Relaxed structures: Ge8SSe7

In Ge8SSe7, every Ge atom was replaced by Sn or Pb. Each began in the structure of Ge8SSe7, and the atoms and the lattice relaxed within its symmetry.

Ge8SSe7 (Pm), relaxed in r2SCAN+rVV10 (VASP):
{"group": "Pm", "cell": {"a": 9.054, "b": 3.783, "c": 10.932, "beta": 90.19}, "sites": [["Ge", "1a", 0.319, 0, 0.624], ["Ge", "1a", 0.4426, 0, 0.126], ["Ge", "1a", 0.8071, 0, 0.621], ["Ge", "1a", 0.9413, 0, 0.1237], ["Ge", "1b", 0.0586, 0.5, 0.8747], ["Ge", "1b", 0.1928, 0.5, 0.3776], ["Ge", "1b", 0.5523, 0.5, 0.8693], ["Ge", "1b", 0.6939, 0.5, 0.3778], ["S", "1b", 0.4909, 0.5, 0.6533], ["Se", "1a", 0.0045, 0, 0.3526], ["Se", "1a", 0.2471, 0, 0.852], ["Se", "1a", 0.5052, 0, 0.3556], ["Se", "1a", 0.7414, 0, 0.8483], ["Se", "1b", 0.2543, 0.5, 0.1492], ["Se", "1b", 0.7531, 0.5, 0.1483], ["Se", "1b", 0.9958, 0.5, 0.6465]]}

Ge8SSe7 (Pm), relaxed in LDA (SIESTA):
{"group": "Pm", "cell": {"a": 8.42, "b": 3.842, "c": 10.633, "beta": 90.15}, "sites": [["Ge", "1a", 0.3186, 0, 0.6152], ["Ge", "1a", 0.4453, 0, 0.115], ["Ge", "1a", 0.8016, 0, 0.6144], ["Ge", "1a", 0.945, 0, 0.1152], ["Ge", "1b", 0.0532, 0.5, 0.8835], ["Ge", "1b", 0.1974, 0.5, 0.3867], ["Ge", "1b", 0.5479, 0.5, 0.8751], ["Ge", "1b", 0.6973, 0.5, 0.3874], ["S", "1b", 0.5056, 0.5, 0.6464], ["Se", "1a", 0.2581, 0, 0.8573], ["Se", "1a", 0.4934, 0, 0.359], ["Se", "1a", 0.7534, 0, 0.8546], ["Se", "1a", 0.9936, 0, 0.3568], ["Se", "1b", 0.0066, 0.5, 0.6427], ["Se", "1b", 0.2419, 0.5, 0.1451], ["Se", "1b", 0.7411, 0.5, 0.1454]]}

Sn8SSe7 (Pm), relaxed in rev-vdW-DF2 (VASP):
{"group": "Pm", "cell": {"a": 8.847, "b": 4.183, "c": 11.63, "beta": 90.01}, "sites": [["S", "1b", 0.5092, 0.5, 0.6491], ["Se", "1a", 0.2624, 0, 0.8574], ["Se", "1a", 0.4873, 0, 0.3585], ["Se", "1a", 0.7604, 0, 0.8548], ["Se", "1a", 0.987, 0, 0.357], ["Se", "1b", 0.0125, 0.5, 0.6412], ["Se", "1b", 0.2365, 0.5, 0.1439], ["Se", "1b", 0.7363, 0.5, 0.1443], ["Sn", "1a", 0.3145, 0, 0.6208], ["Sn", "1a", 0.4497, 0, 0.1199], ["Sn", "1a", 0.7995, 0, 0.6184], ["Sn", "1a", 0.9497, 0, 0.1199], ["Sn", "1b", 0.0482, 0.5, 0.878], ["Sn", "1b", 0.2002, 0.5, 0.3812], ["Sn", "1b", 0.5462, 0.5, 0.8745], ["Sn", "1b", 0.7006, 0.5, 0.3811]]}

Sn8SSe7 (Pm), relaxed in LDA (SIESTA):
{"group": "Pm", "cell": {"a": 8.605, "b": 4.139, "c": 11.358, "beta": 90.08}, "sites": [["S", "1b", 0.5137, 0.5, 0.3546], ["Se", "1a", 0.2641, 0, 0.1412], ["Se", "1a", 0.4854, 0, 0.6406], ["Se", "1a", 0.7622, 0, 0.1426], ["Se", "1a", 0.9853, 0, 0.6416], ["Se", "1b", 0.014, 0.5, 0.3598], ["Se", "1b", 0.235, 0.5, 0.8573], ["Se", "1b", 0.7343, 0.5, 0.8565], ["Sn", "1a", 0.3115, 0, 0.3836], ["Sn", "1a", 0.4539, 0, 0.8853], ["Sn", "1a", 0.7942, 0, 0.3844], ["Sn", "1a", 0.9537, 0, 0.8841], ["Sn", "1b", 0.0439, 0.5, 0.1177], ["Sn", "1b", 0.2037, 0.5, 0.6144], ["Sn", "1b", 0.5418, 0.5, 0.1227], ["Sn", "1b", 0.7035, 0.5, 0.6136]]}

Pb8SSe7 (started in Pmmm), relaxed in LDA (SIESTA):
{"group": "P2/m", "cell": {"a": 8.555, "b": 4.281, "c": 12.145, "beta": 90.03}, "sites": [["Pb", "2m", 0.2507, 0, 0], ["Pb", "2m", 0.2573, 0, 0.5], ["Pb", "2n", 0.0001, 0.5, 0.7492], ["Pb", "2n", 0.5, 0.5, 0.2542], ["S", "1h", 0.5, 0.5, 0.5], ["Se", "1b", 0, 0.5, 0], ["Se", "1e", 0.5, 0.5, 0], ["Se", "1f", 0, 0.5, 0.5], ["Se", "2m", 0.2503, 0, 0.7494], ["Se", "2m", 0.2504, 0, 0.2506]]}

Sn8SSe7 (Pm), held on the lattice of Ge8SSe7, relaxed in rev-vdW-DF2 (VASP):
{"group": "Pm", "cell": {"a": 8.742, "b": 3.867, "c": 10.951, "beta": 90.17}, "sites": [["S", "1b", 0.5119, 0.5, 0.6434], ["Se", "1a", 0.2624, 0, 0.8608], ["Se", "1a", 0.487, 0, 0.3623], ["Se", "1a", 0.7603, 0, 0.8607], ["Se", "1a", 0.9865, 0, 0.3612], ["Se", "1b", 0.0126, 0.5, 0.6377], ["Se", "1b", 0.2365, 0.5, 0.1401], ["Se", "1b", 0.736, 0.5, 0.1397], ["Sn", "1a", 0.3056, 0, 0.614], ["Sn", "1a", 0.4598, 0, 0.1134], ["Sn", "1a", 0.7886, 0, 0.6144], ["Sn", "1a", 0.9599, 0, 0.1141], ["Sn", "1b", 0.038, 0.5, 0.8835], ["Sn", "1b", 0.2093, 0.5, 0.3874], ["Sn", "1b", 0.5361, 0.5, 0.8801], ["Sn", "1b", 0.7096, 0.5, 0.3871]]}

Sn8SSe7 (Pm), held on the lattice of Ge8SSe7, relaxed in LDA (SIESTA):
{"group": "Pm", "cell": {"a": 8.419, "b": 3.842, "c": 10.635, "beta": 90.15}, "sites": [["S", "1b", 0.5076, 0.5, 0.6381], ["Se", "1a", 0.2557, 0, 0.8647], ["Se", "1a", 0.4923, 0, 0.3654], ["Se", "1a", 0.7541, 0, 0.8655], ["Se", "1a", 0.9924, 0, 0.3652], ["Se", "1b", 0.0066, 0.5, 0.6342], ["Se", "1b", 0.2438, 0.5, 0.1363], ["Se", "1b", 0.7431, 0.5, 0.1363], ["Sn", "1a", 0.2839, 0, 0.6144], ["Sn", "1a", 0.4829, 0, 0.1127], ["Sn", "1a", 0.7654, 0, 0.6154], ["Sn", "1a", 0.983, 0, 0.1143], ["Sn", "1b", 0.0159, 0.5, 0.8835], ["Sn", "1b", 0.2295, 0.5, 0.3873], ["Sn", "1b", 0.515, 0.5, 0.8794], ["Sn", "1b", 0.7288, 0.5, 0.3874]]}
